Fe4GeO8 (P-1)

The starting structure is that of Ga4GeO8 (C2/m), with Ga replaced by Fe.

Method
VASP relaxed the atoms and the lattice in PBE+U, with PBE PAW potentials (O, Fe_pv, Ge_d), a 520 eV cutoff, Gaussian smearing of 0.05 eV, U = 5.3 eV on Fe d and 4×4×3 k-points along the computed cell's own vectors. r2SCAN was run once at that geometry, with no U, from the same starting spins. The spins are collinear and spin–orbit coupling is left out, so no moment has an orbital part. An atom's moment is the part within a sphere round it, so the atoms' moments needn't add up to the cell's. In a test, such moments on V to Ni lay typically 0.2 to 0.4 μB from measured ordered moments. In a test, a search of spin orders like the one below ended with antiparallel spins for three in four known antiferromagnets, and with parallel ones for seven in eight ferromagnets.

Computing times, on virtual CPUs of a shared server
Method | k-points | Work | Runs | Total CPU time
PBE+U (VASP) | 4×4×3 | 1 cell of 26 atoms, relaxed | 7 | 6.6 h
r2SCAN (VASP) | 4×4×3 | 1 cell of 26 atoms, fixed geometry | 1 | 2.1 h
A total includes any relaxation, mostly from another method's geometry, and further runs for band edges, spin states, other properties or references, whose cells and meshes can differ.

The relaxed crystal lies within 0.1 Å of the higher symmetry C2/m. In a test of crystals so near a higher symmetry, about one in twenty had stopped over 1 meV per atom short of its minimum. The PBE+U formation energy is against the pure elements, each relaxed by the same method but with no U on Fe. It includes the fitted corrections of Wang et al. (2021) that the Materials Project uses: −0.687 eV for each O and −2.256 eV for each Fe. In a test on known compounds, such values lay typically 0.05 eV per atom from measured enthalpies, and over 0.18 in one case of ten. It doesn't show whether the crystal is stable against other compounds.

Structure
The crystal is triclinic (P-1). Its 26-atom cell in fractional coordinates:
a, b, c = 6.14, 6.494, 8.067 Å; α, β, γ = 87.67°, 79.23°, 103.54°
O 0.2896 0.4733 0.3061
O 0.7104 0.5267 0.6939
O 0.1857 0.8132 0.072
O 0.8143 0.1868 0.928
O 0.0937 0.8311 0.4612
O 0.0254 0.8957 0.7869
O 0.9746 0.1043 0.2131
O 0.9063 0.1689 0.5388
O 0.7896 0.4733 0.3061
O 0.2104 0.5267 0.6939
O 0.6857 0.8132 0.072
O 0.3143 0.1868 0.928
O 0.5937 0.8311 0.4612
O 0.5254 0.8957 0.7869
O 0.4746 0.1043 0.2131
O 0.4063 0.1689 0.5388
Fe 0.0889 0.6418 0.2827
Fe 0.9111 0.3582 0.7173
Fe 0.2017 0.1531 0.3606
Fe 0.7983 0.8469 0.6394
Fe 0.5889 0.6418 0.2827
Fe 0.4111 0.3582 0.7173
Fe 0.7017 0.1531 0.3606
Fe 0.2983 0.8469 0.6394
Ge 0 0 0
Ge 0.5 0 0

Spin moments in μB, in the same order of atoms:
PBE+U: −0.05 0.05 0.14 −0.14 0.04 0.00 0.00 −0.04 0.05 −0.05 −0.14 0.14 −0.04 0.00 0.00 0.04 4.18 −4.18 −4.29 4.29 −4.18 4.18 4.29 −4.29 0.00 0.00
r2SCAN: −0.06 0.06 0.17 −0.17 0.05 0.00 0.00 −0.05 0.06 −0.06 −0.17 0.17 −0.05 0.00 0.00 0.05 3.92 −3.92 −4.10 4.10 −3.92 3.92 4.10 −4.10 0.00 0.00

Results
Net spin moment of the 26-atom cell: PBE+U gives 0.00 μB, r2SCAN gives 0.00 μB
Formation energy: PBE+U gives −1.755 eV/atom
Volume: PBE+U gives 11.77 Å³ per atom

In PBE+U the state given has antiparallel spins that cancel, and a gap at the computed k-points. Its spins started with sizes of 5 μB on Fe. The cell was doubled to hold this order. The crystal was first relaxed from a start with parallel spins, and two other patterns of signs were then tried at that geometry. The lower lay 148 meV per atom of Fe below the first state, so it was relaxed in its turn and is the one given. The first had parallel spins, with a net moment of 40.00 μB for this cell. An order that wasn't tried may lie lower. The relaxation kept the symmetry of the atoms and their starting spins. Any distortions of under 0.02 Å were then averaged out. The crystal started in the space group C2/m and ended in P-1. That change may belong to this one state at 0 K, and need not be seen in a sample.